Relaxed structures: HfZrTi2O8

A uniaxial stress strained HfZrTi2O8 along [001]. Positive strain is tensile. Indices refer to the conventional cell of the ordered crystal (C222). On the tetragonal axes of the simpler crystal in which Hf and Zr aren't told apart, [001] is of the type <110>. The atoms and the rest of the lattice relaxed, so that the only stress is the imposed one.

HfZrTi2O8 (C222), +1.2% uniaxial strain along [001], relaxed in PBEsol (Quantum ESPRESSO):
{"group": "C222", "cell": {"a": 5.462, "b": 10.044, "c": 5.561}, "sites": [["Hf", "2d", 0, 0, 0.5], ["O", "4g", 0, 0.2852, 0], ["O", "4h", 0, 0.2135, 0.5], ["O", "8l", 0.2498, 0.0547, 0.7491], ["Ti", "4k", 0.25, 0.25, 0.7499], ["Zr", "2b", 0, 0.5, 0]]}

HfZrTi2O8 (C222), +2.4% uniaxial strain along [001], relaxed in PBEsol (Quantum ESPRESSO):
{"group": "C222", "cell": {"a": 5.43, "b": 10.004, "c": 5.627}, "sites": [["Hf", "2d", 0, 0, 0.5], ["O", "4g", 0, 0.2848, 0], ["O", "4h", 0, 0.2139, 0.5], ["O", "8l", 0.2499, 0.0541, 0.7491], ["Ti", "4k", 0.25, 0.25, 0.7499], ["Zr", "2b", 0, 0.5, 0]]}

HfZrTi2O8 (C222), +3.6% uniaxial strain along [001], relaxed in PBEsol (Quantum ESPRESSO):
{"group": "C222", "cell": {"a": 5.398, "b": 9.966, "c": 5.693}, "sites": [["Hf", "2d", 0, 0, 0.5], ["O", "4g", 0, 0.2844, 0], ["O", "4h", 0, 0.2143, 0.5], ["O", "8l", 0.2499, 0.0537, 0.749], ["Ti", "4k", 0.25, 0.25, 0.7498], ["Zr", "2b", 0, 0.5, 0]]}

HfZrTi2O8 (C222), +3.6% uniaxial strain along [001], other dimensions held, relaxed in PBEsol (Quantum ESPRESSO):
{"group": "C222", "cell": {"a": 5.495, "b": 10.085, "c": 5.693}, "sites": [["Hf", "2b", 0, 0.5, 0], ["O", "4g", 0, 0.2873, 0], ["O", "4h", 0, 0.2139, 0.5], ["O", "8l", 0.2498, 0.4454, 0.751], ["Ti", "4k", 0.25, 0.25, 0.7502], ["Zr", "2d", 0, 0, 0.5]]}
